Computed properties of CaTiO2S (P4/mmm)

CaTiO2S was derived from SrTiO2S (P4/mmm; itself made from SrTiO3 by substitution) by replacing Sr by Ca.

VASP relaxed the cell in PBEsol, with PBE PAW potentials (O, S, Ca_sv, Ti_sv), a 520 eV cutoff, Gaussian smearing of 0.02 eV. That geometry also served for r2SCAN (VASP) and PBE (GPAW). A copy was also relaxed with the machine-learned potential SevenNet-l3i5+D3(BJ).

Computing times, on virtual CPUs of a shared server
Method | k-points | One run
PBEsol (VASP) | 7×7×6 | not given
PBE (GPAW) | 7×7×6 | 2.1 min on 2 CPUs
r2SCAN (VASP) | 7×7×6 | not given
SevenNet-l3i5+D3(BJ) | n/a | under 1 s on 1 CPU
One run is the wall time to compute the 5-atom cell from scratch, at fixed geometry with those k-points, plus any analysis of its bands, orbitals and charges, which differs between methods.

A machine-learned potential finds that this structure, once disturbed, distorts and gains at least 161 meV per atom. The formation energy's elemental references include the S8 molecule.

Property | Method and value
Band gap (eV) | PBEsol gives 0.82, r2SCAN gives 1.20, PBE gives 0.90
Formation energy (eV/atom) | PBEsol gives −2.551, SevenNet-l3i5+D3(BJ) gives −2.522
Volume per atom (Å³) | PBEsol gives 14.49, SevenNet-l3i5+D3(BJ) gives 14.63
Bulk modulus (GPa) | SevenNet-l3i5+D3(BJ) gives 112
Harmonic-mean electron mass (m_e) | PBEsol gives 0.401
Highest TO phonon at Γ (cm⁻¹) | PBEsol gives 439, SevenNet-l3i5+D3(BJ) gives 454

In PBEsol the gap is indirect; the valence edge is mainly O p; the conduction edge is mainly Ti d.

At 0 K, PBEsol finds it unstable, with imaginary vibration at the zone centre (down to 225i cm⁻¹).

The crystal is tetragonal (P4/mmm). Its primitive cell in extended XYZ format, in Å:
5
Lattice="3.854 0 0 0 3.854 0 0 0 4.8771" pbc="T T T"
O 1.927 0 2.439
O 0 1.927 2.439
S 1.927 1.927 0
Ti 1.927 1.927 2.439
Ca 0 0 0

Ca has 4 S at 2.73 Å; Ti has 4 O at 1.93 and 2 S at 2.44 Å.